Relaxed structures: YPtPdIn

Films of YPtPdIn with (110) faces were cut to different thicknesses. Each has the bulk's composition, and bare surfaces. The in-plane lattice was held at the bulk's, and all atoms relaxed.

YPtPdIn (F-43m), relaxed in r2SCAN+SOC:
{"group": "F-43m", "cell": {"a": 6.748}, "sites": [["In", "4b", 0, 0, 0.5], ["Pd", "4c", 0.25, 0.25, 0.25], ["Pt", "4d", 0.25, 0.25, 0.75], ["Y", "4a", 0, 0, 0]]}

The (110) surface of YPtPdIn (F-43m), 4.7 Å film, relaxed in r2SCAN:
8
Lattice="6.7524 0 0 0 4.7747 0 0 0 15.3679" pbc="T T F"
Y 3.327 2.387 6.387
In 0.014 2.387 6.541
Pt 1.521 0 6.745
Pd 5.267 0 6.654
Pt 4.897 2.387 8.623
Pd 1.891 2.387 8.714
In 3.39 0 8.826
Y 6.703 0 8.981

The (110) surface of YPtPdIn (F-43m), 4.7 Å film, relaxed in PBEsol:
8
Lattice="6.6964 0 0 0 4.7351 0 0 0 15.3679" pbc="T T F"
Y 3.304 2.368 6.382
In 0.014 2.368 6.541
Pd 5.224 0 6.675
Pt 1.503 0 6.754
Pt 4.851 2.368 8.614
Pd 1.876 2.368 8.693
In 3.362 0 8.827
Y 6.652 0 8.986

The (110) surface of YPtPdIn (F-43m), 4.7 Å film, relaxed in r2SCAN+SOC:
8
Lattice="6.7477 0 0 0 4.7713 0 0 0 15.3679" pbc="T T F"
Y 3.32 2.386 6.371
In 0.017 2.386 6.547
Pd 5.273 0 6.659
Pt 1.511 0 6.755
Pt 4.885 2.386 8.613
Pd 1.899 2.386 8.709
In 3.39 0 8.821
Y 6.694 0 8.997

The (110) surface of YPtPdIn (F-43m), 7.1 Å film, relaxed in r2SCAN:
12
Lattice="6.7524 0 0 0 4.7747 0 0 0 17.7358" pbc="T T F"
Y 3.372 2.387 6.402
In 0.023 2.387 6.462
Pd 5.218 0 6.569
Pt 1.603 0 6.654
In 3.358 0 8.868
Y 6.705 0 8.868
Pd 1.785 2.387 8.868
Pt 4.857 2.387 8.868
Pt 1.603 0 11.082
Pd 5.218 0 11.167
In 0.023 2.387 11.274
Y 3.372 2.387 11.333

The (110) surface of YPtPdIn (F-43m), 7.1 Å film, relaxed in PBEsol:
12
Lattice="6.6964 0 0 0 4.7351 0 0 0 17.7358" pbc="T T F"
Y 3.34 2.368 6.412
In 0.016 2.368 6.499
Pd 5.151 0 6.61
Pt 1.591 0 6.66
In 3.337 0 8.868
Y 6.668 0 8.868
Pd 1.791 2.368 8.868
Pt 4.839 2.368 8.868
Pt 1.591 0 11.076
Pd 5.151 0 11.126
In 0.016 2.368 11.237
Y 3.34 2.368 11.324

The (110) surface of YPtPdIn (F-43m), 7.1 Å film, relaxed in r2SCAN+SOC:
12
Lattice="6.7477 0 0 0 4.7713 0 0 0 17.7358" pbc="T T F"
Y 3.369 2.386 6.401
In 0.027 2.386 6.47
Pd 5.214 0 6.572
Pt 1.599 0 6.656
In 3.354 0 8.868
Y 6.698 0 8.868
Pd 1.786 2.386 8.868
Pt 4.857 2.386 8.868
Pt 1.599 0 11.08
Pd 5.214 0 11.164
In 0.027 2.386 11.266
Y 3.369 2.386 11.335

The (110) surface of YPtPdIn (F-43m), 9.5 Å film, relaxed in r2SCAN:
16
Lattice="6.7524 0 0 0 4.7747 0 0 0 20.1037" pbc="T T F"
Y 3.348 2.387 6.349
In 0.006 2.387 6.401
Pd 5.271 0 6.614
Pt 1.541 0 6.658
Pd 1.754 2.387 8.689
Pt 4.961 2.387 8.675
In 3.384 0 8.757
Y 6.745 0 8.975
Y 3.369 2.387 11.129
In 0.008 2.387 11.347
Pt 1.585 0 11.429
Pd 5.13 0 11.415
Pt 4.918 2.387 13.446
Pd 1.895 2.387 13.489
In 3.382 0 13.703
Y 6.724 0 13.755

The (110) surface of YPtPdIn (F-43m), 9.5 Å film, relaxed in PBEsol:
16
Lattice="6.6964 0 0 0 4.7351 0 0 0 20.1037" pbc="T T F"
In 0.007 2.368 6.43
Y 3.321 2.368 6.387
Pt 1.537 0 6.688
Pd 5.21 0 6.657
Pd 1.727 2.368 8.719
Pt 4.939 2.368 8.702
In 3.352 0 8.798
Y 6.691 0 8.98
Y 3.343 2.368 11.124
In 0.004 2.368 11.306
Pt 1.591 0 11.402
Pd 5.076 0 11.385
Pd 1.861 2.368 13.447
Pt 4.885 2.368 13.416
In 3.355 0 13.674
Y 6.67 0 13.717

The (110) surface of YPtPdIn (F-43m), 9.5 Å film, relaxed in r2SCAN+SOC:
16
Lattice="6.7477 0 0 0 4.7713 0 0 0 20.1037" pbc="T T F"
Y 3.344 2.386 6.333
In 0.009 2.386 6.399
Pd 5.272 0 6.616
Pt 1.533 0 6.66
In 3.38 0 8.749
Pd 1.76 2.386 8.675
Pt 4.953 2.386 8.662
Y 6.739 0 8.984
Y 3.365 2.386 11.12
Pt 1.579 0 11.442
Pd 5.134 0 11.429
In 0.006 2.386 11.355
Pt 4.907 2.386 13.444
Pd 1.899 2.386 13.487
In 3.383 0 13.705
Y 6.718 0 13.77

The (110) surface of YPtPdIn (F-43m), 11.8 Å film, relaxed in r2SCAN:
20
Lattice="6.7524 0 0 0 4.7747 0 0 0 22.4716" pbc="T T F"
In 0.017 2.387 6.435
Y 3.351 2.387 6.369
Pd 5.237 0 6.607
Pt 1.581 0 6.656
In 3.374 0 8.779
Pd 1.752 2.387 8.791
Pt 4.955 2.387 8.76
Y 6.737 0 8.929
Pt 1.73 0 11.236
Pd 5.024 0 11.236
Y 3.389 2.387 11.236
In 6.748 2.387 11.236
Y 6.737 0 13.543
In 3.374 0 13.692
Pd 1.752 2.387 13.681
Pt 4.955 2.387 13.711
Pt 1.581 0 15.815
Pd 5.237 0 15.864
In 0.017 2.387 16.037
Y 3.351 2.387 16.103

The (110) surface of YPtPdIn (F-43m), 11.8 Å film, relaxed in PBEsol:
20
Lattice="6.6964 0 0 0 4.7351 0 0 0 22.4716" pbc="T T F"
Y 3.323 2.368 6.399
In 0.015 2.368 6.475
Pt 1.565 0 6.688
Pd 5.183 0 6.652
In 3.346 0 8.807
Pd 1.745 2.368 8.808
Pt 4.92 2.368 8.779
Y 6.684 0 8.948
Pt 1.718 0 11.236
Pd 4.979 0 11.236
Y 3.361 2.368 11.236
In 6.692 2.368 11.236
Y 6.684 0 13.523
In 3.346 0 13.665
Pd 1.745 2.368 13.664
Pt 4.92 2.368 13.693
Pt 1.565 0 15.783
Pd 5.183 0 15.82
In 0.015 2.368 15.997
Y 3.323 2.368 16.073

The (110) surface of YPtPdIn (F-43m), 11.8 Å film, relaxed in r2SCAN+SOC:
20
Lattice="6.7477 0 0 0 4.7713 0 0 0 22.4716" pbc="T T F"
In 0.021 2.386 6.441
Y 3.348 2.386 6.367
Pd 5.239 0 6.611
Pt 1.573 0 6.662
In 3.37 0 8.775
Pd 1.753 2.386 8.792
Pt 4.954 2.386 8.76
Y 6.73 0 8.938
Pt 1.734 0 11.236
Pd 5.005 0 11.236
Y 3.386 2.386 11.236
In 6.745 2.386 11.236
Y 6.73 0 13.533
In 3.37 0 13.696
Pd 1.753 2.386 13.68
Pt 4.954 2.386 13.712
Pt 1.573 0 15.81
Pd 5.239 0 15.861
In 0.021 2.386 16.031
Y 3.348 2.386 16.105
